Relaxed structures: Ba3SrTa2O9

One point defect at a time was put into Ba3SrTa2O9: Ba vacancy (12-fold site); Ta vacancy; Sr-on-Ta antisite. The perfect cell has 30 atoms. Its lattice was held, and the atoms relaxed.

A neutral Ba vacancy (12-fold site) in Ba3SrTa2O9 (P63/m), 30-atom cell, spin-polarized, relaxed in r2SCAN (VASP):
{"group": "P-6", "cell": {"a": 6.091, "c": 15.484}, "sites": [["Ba", "1b", 0, 0, 0.5], ["Ba", "2h", "1/3", "2/3", 0.1279], ["Ba", "2i", "2/3", "1/3", 0.3647], ["O", "3j", 0.4941, 0.0574, 0], ["O", "3k", 0.046, 0.5689, 0.5], ["O", "6l", 0.1156, 0.3532, 0.3487], ["O", "6l", 0.3711, 0.2687, 0.1602], ["Sr", "2g", 0, 0, 0.2463], ["Ta", "2h", "1/3", "2/3", 0.4038], ["Ta", "2i", "2/3", "1/3", 0.1021]]}

A neutral Ba vacancy (12-fold site) in Ba3SrTa2O9 (P63/m), 30-atom cell, spin-polarized, relaxed in PBEsol (GPAW):
{"group": "P-6", "cell": {"a": 6.053, "c": 15.474}, "sites": [["Ba", "1b", 0, 0, 0.5], ["Ba", "2h", "1/3", "2/3", 0.1228], ["Ba", "2i", "2/3", "1/3", 0.3614], ["O", "3j", 0.4965, 0.0557, 0], ["O", "3k", 0.0451, 0.5678, 0.5], ["O", "6l", 0.1147, 0.3496, 0.3499], ["O", "6l", 0.3715, 0.2713, 0.161], ["Sr", "2g", 0, 0, 0.2449], ["Ta", "2h", "1/3", "2/3", 0.4039], ["Ta", "2i", "2/3", "1/3", 0.1009]]}

A neutral Ta vacancy in Ba3SrTa2O9 (P63/m), 30-atom cell, spin-polarized, relaxed in r2SCAN (VASP) (doubtful: the cell, or its vacuum, may be too small for this result):
29
Lattice="6.0911 0 0 -3.0455 5.275 0 0 0 15.4839" pbc="T T T"
Ba 0 3.517 0.862
O 4.257 0.596 1.427
O 1.433 1.29 1.427
O 3.446 3.389 1.427
Ta 3.046 1.758 2.311
Ba 0 0 3.5
O 2.636 0.305 3.794
O 4.509 2.131 3.794
O 1.991 2.839 3.794
Ta 3.046 1.758 5.261
Ba 0 3.517 5.318
O 4.125 0.469 6.158
O 1.389 1.468 6.158
O 3.622 3.338 6.158
Sr 0 0 7.268
O -0.187 0.95 9.605
O 2.316 4.638 9.605
O -2.129 4.962 9.605
Ba 3.046 1.758 10.2
O 1.302 2.415 11.834
O -1.605 2.94 11.834
O 0.303 5.196 11.834
Ba 0 0 12.171
Ta 0 3.517 12.839
Ba 3.046 1.758 13.945
O -0.342 1.957 14.098
O 1.521 4 14.098
O -1.18 4.592 14.098
Sr 0 0 15.439

A neutral Ta vacancy in Ba3SrTa2O9 (P63/m), 30-atom cell, spin-polarized, relaxed in PBEsol (GPAW) (doubtful: the cell, or its vacuum, may be too small for this result):
29
Lattice="6.0529 0 0 -3.0264 5.242 0 0 0 15.4745" pbc="T T T"
Ba 0 3.495 0.882
O 4.235 0.579 1.42
O 1.41 1.284 1.42
O 3.434 3.378 1.42
Ta 3.026 1.747 2.304
Ba 0 0 3.504
O 2.629 0.29 3.774
O 4.488 2.132 3.774
O 1.963 2.821 3.774
Ta 3.026 1.747 5.235
Ba 0 3.495 5.321
O 4.122 0.469 6.129
O 1.372 1.437 6.129
O 3.586 3.335 6.129
Sr 0 0 7.281
O -0.292 0.926 9.6
O 2.37 4.526 9.6
O -2.078 5.032 9.6
Ba 3.026 1.747 10.201
O 1.29 2.379 11.846
O -1.611 2.935 11.846
O 0.321 5.17 11.846
Ba 0 0 12.151
Ta 0 3.495 12.852
Ba 3.026 1.747 13.942
O -0.352 1.941 14.101
O 1.521 3.966 14.101
O -1.169 4.576 14.101
Sr 0 0 15.433

A neutral Sr-on-Ta antisite in Ba3SrTa2O9 (P63/m), 30-atom cell, spin-polarized, relaxed in r2SCAN (VASP):
30
Lattice="6.0911 0 0 -3.0455 5.275 0 0 0 15.4839" pbc="T T T"
Ba 0 3.517 1.163
O 4.248 0.585 1.424
O 1.428 1.304 1.424
O 3.461 3.387 1.424
Ta 3.046 1.758 2.31
Ba 0 0 3.598
O 2.666 0.28 3.762
O 4.516 2.168 3.762
O 1.955 2.826 3.762
Ta 3.046 1.758 5.252
Ba 0 3.517 5.373
O 4.162 0.487 6.104
O 1.386 1.427 6.104
O 3.588 3.361 6.104
Sr 0 0 7.384
O -0.542 1.191 9.457
O 2.285 4.21 9.457
O -1.743 5.149 9.457
Sr 0 3.517 10.004
Ba 3.046 1.758 10.165
O 1.232 2.446 11.847
O -1.543 2.985 11.847
O 0.311 5.119 11.847
Ba 0 0 11.932
Ta 0 3.517 13.103
Ba 3.046 1.758 13.957
O -0.406 1.946 14.17
O 1.563 3.95 14.17
O -1.157 4.653 14.17
Sr 0 0 15.467

A neutral Sr-on-Ta antisite in Ba3SrTa2O9 (P63/m), 30-atom cell, spin-polarized, relaxed in PBEsol (GPAW):
30
Lattice="6.0529 0 0 -3.0264 5.242 0 0 0 15.4745" pbc="T T T"
Ba 0 3.495 1.2
O 4.229 0.571 1.423
O 1.407 1.294 1.423
O 3.444 3.377 1.423
Ta 3.026 1.747 2.308
Ba 0 0 3.618
O 2.661 0.264 3.748
O 4.494 2.173 3.748
O 1.924 2.805 3.748
Ta 3.026 1.747 5.232
Ba 0 3.495 5.39
O 4.168 0.494 6.08
O 1.37 1.385 6.08
O 3.541 3.363 6.08
Sr 0 0 7.416
O -0.54 1.221 9.461
O 2.239 4.164 9.461
O -1.699 5.099 9.461
Sr 0 3.495 10.021
Ba 3.026 1.747 10.119
O 1.228 2.426 11.846
O -1.539 2.965 11.846
O 0.311 5.092 11.846
Ba 0 0 11.891
Ta 0 3.495 13.109
Ba 3.026 1.747 13.932
O -0.41 1.924 14.161
O 1.566 3.925 14.161
O -1.155 4.636 14.161
Sr 0 0 15.463
